Relaxed structures: HfZrO4

One point defect at a time was put into HfZrO4: O vacancy; Zr vacancy; H interstitial. The perfect cell has 24 atoms. Its lattice was held, and the atoms relaxed.

A neutral O vacancy in HfZrO4 (I41/a), 24-atom cell, relaxed in r2SCAN (VASP):
23
Lattice="-2.5331 2.5331 -5.2012 2.5331 -2.5331 -5.2012 -5.0663 -5.0663 0" pbc="T T T"
O -3.895 -3.797 -9.371
O -1.272 -1.166 -9.378
Hf -5.027 -2.541 -7.806
Zr -2.526 -0.045 -7.779
O -3.765 -3.785 -6.765
O -1.244 -1.362 -6.767
O -3.76 -6.368 -6.24
O -3.733 -1.3 -6.207
O -1.29 1.245 -6.247
Hf -2.439 -2.64 -5.277
Hf -7.576 -2.553 -5.208
Zr 0.022 -0.021 -5.164
O -3.791 -3.723 -4.187
O -1.344 -1.275 -4.188
O -1.273 -3.813 -3.687
O -1.255 1.248 -3.665
O -3.887 -6.225 -3.588
O -3.93 -1.11 -3.473
Zr -5.036 -2.549 -2.595
Hf -2.485 -0.003 -2.63
O -3.695 -3.751 -1.569
O -1.378 -1.339 -1.575
Zr -2.542 -2.534 -0.008

A neutral Zr vacancy in HfZrO4 (I41/a), 24-atom cell, spin-polarized, relaxed in r2SCAN (VASP):
23
Lattice="-2.5331 2.5331 -5.2012 2.5331 -2.5331 -5.2012 -5.0663 -5.0663 0" pbc="T T T"
Hf 0 0 -10.262
O -3.747 -3.74 -9.347
O -1.32 -1.327 -9.347
Zr -2.558 -5.07 -7.801
Hf -5.053 -2.559 -7.802
Hf -0.013 -2.507 -7.802
Zr -2.508 0.004 -7.801
O -3.648 -3.642 -6.801
O -1.419 -1.425 -6.801
O -1.203 -3.858 -6.277
O -6.327 -3.758 -6.273
O 1.26 -1.309 -6.273
O -3.863 -1.208 -6.277
Hf -2.533 -2.533 -5.336
O -3.766 -3.805 -4.108
O -1.3 -1.261 -4.108
O -1.403 -3.678 -3.659
O -3.664 -1.388 -3.659
O -3.634 -6.481 -3.582
O -1.432 1.414 -3.582
O -3.915 -3.944 -1.561
O -1.151 -1.123 -1.561
Zr -2.533 -2.533 -0.013

A neutral Zr vacancy in HfZrO4 (I41/a), 24-atom cell, spin-polarized, relaxed in PBEsol (VASP) (doubtful):
23
Lattice="-2.5241 2.5241 -5.1537 2.5241 -2.5241 -5.1537 -5.0481 -5.0481 0" pbc="T T T"
O -3.75 -3.74 -9.179
O -1.299 -1.308 -9.179
Zr -2.595 -5.092 -7.695
Hf -5.09 -2.589 -7.7
Hf 0.042 -2.459 -7.7
Zr -2.453 0.044 -7.695
O -3.682 -3.671 -6.652
O -1.366 -1.377 -6.652
O -6.374 -3.699 -6.417
O 1.325 -1.349 -6.417
O -1.228 -3.809 -6.241
O -3.82 -1.239 -6.241
Hf -2.524 -2.524 -5.234
O -3.732 -3.775 -3.94
O -1.316 -1.273 -3.94
O -3.668 -6.415 -3.727
O -1.368 -3.693 -3.664
O -3.68 -1.355 -3.664
O -1.38 1.367 -3.727
O -3.783 -3.793 -1.427
O -1.265 -1.255 -1.427
Zr -2.524 -2.524 -0.011
Hf 0 0 -0.007

A neutral H interstitial in HfZrO4 (I41/a), 24-atom cell, relaxed in r2SCAN (VASP):
25
Lattice="-2.5331 2.5331 -5.2012 2.5331 -2.5331 -5.2012 -5.0663 -5.0663 0" pbc="T T T"
O -3.614 -4.018 -9.545
O -1.11 -1.382 -9.487
H -2.966 -2.134 -8.075
Zr -2.696 -4.92 -7.834
Hf -0.152 -2.357 -7.805
O -3.919 -3.62 -6.813
O -1.439 -1.165 -6.815
O -6.45 -3.671 -6.298
O -3.94 -1.132 -6.31
O 1.133 -1.144 -6.281
O -1.41 -3.67 -6.21
Hf -2.682 -7.449 -5.264
Zr -0.113 -4.943 -5.32
Hf -2.711 -2.354 -5.272
Zr -5.174 -4.953 -5.206
O -1.094 -1.549 -4.305
O -3.56 -3.919 -4.244
O -3.615 -6.451 -3.643
O -3.638 -1.361 -3.594
O -1.111 1.055 -3.577
O -1.003 -4.133 -3.462
Zr -0.101 -2.278 -2.589
Hf -2.796 -4.951 -2.548
O -3.968 -3.673 -1.591
O -1.412 -1.101 -1.595

A neutral H interstitial in HfZrO4 (I41/a), 24-atom cell, relaxed in PBEsol (VASP):
25
Lattice="-2.5241 2.5241 -5.1537 2.5241 -2.5241 -5.1537 -5.0481 -5.0481 0" pbc="T T T"
O -3.606 -3.998 -9.448
O -1.101 -1.386 -9.392
H -2.926 -2.155 -8.009
Zr -2.686 -4.89 -7.759
Hf -0.161 -2.348 -7.727
O -3.911 -3.61 -6.731
O -1.443 -1.152 -6.737
O -3.936 -1.13 -6.268
O -6.428 -3.656 -6.244
O -1.395 -3.653 -6.175
O 1.116 -1.135 -6.241
Zr -0.114 -4.925 -5.27
Zr -5.16 -4.924 -5.158
Hf 2.365 -2.367 -5.221
Hf -2.701 -2.344 -5.231
O -1.077 -1.54 -4.271
O -3.54 -3.922 -4.211
O -3.615 -6.423 -3.613
O -3.607 -1.383 -3.571
O -1.1 1.053 -3.545
O -0.992 -4.114 -3.431
Zr -0.11 -2.272 -2.564
Hf -2.783 -4.924 -2.521
O -3.963 -3.657 -1.559
O -1.4 -1.092 -1.564
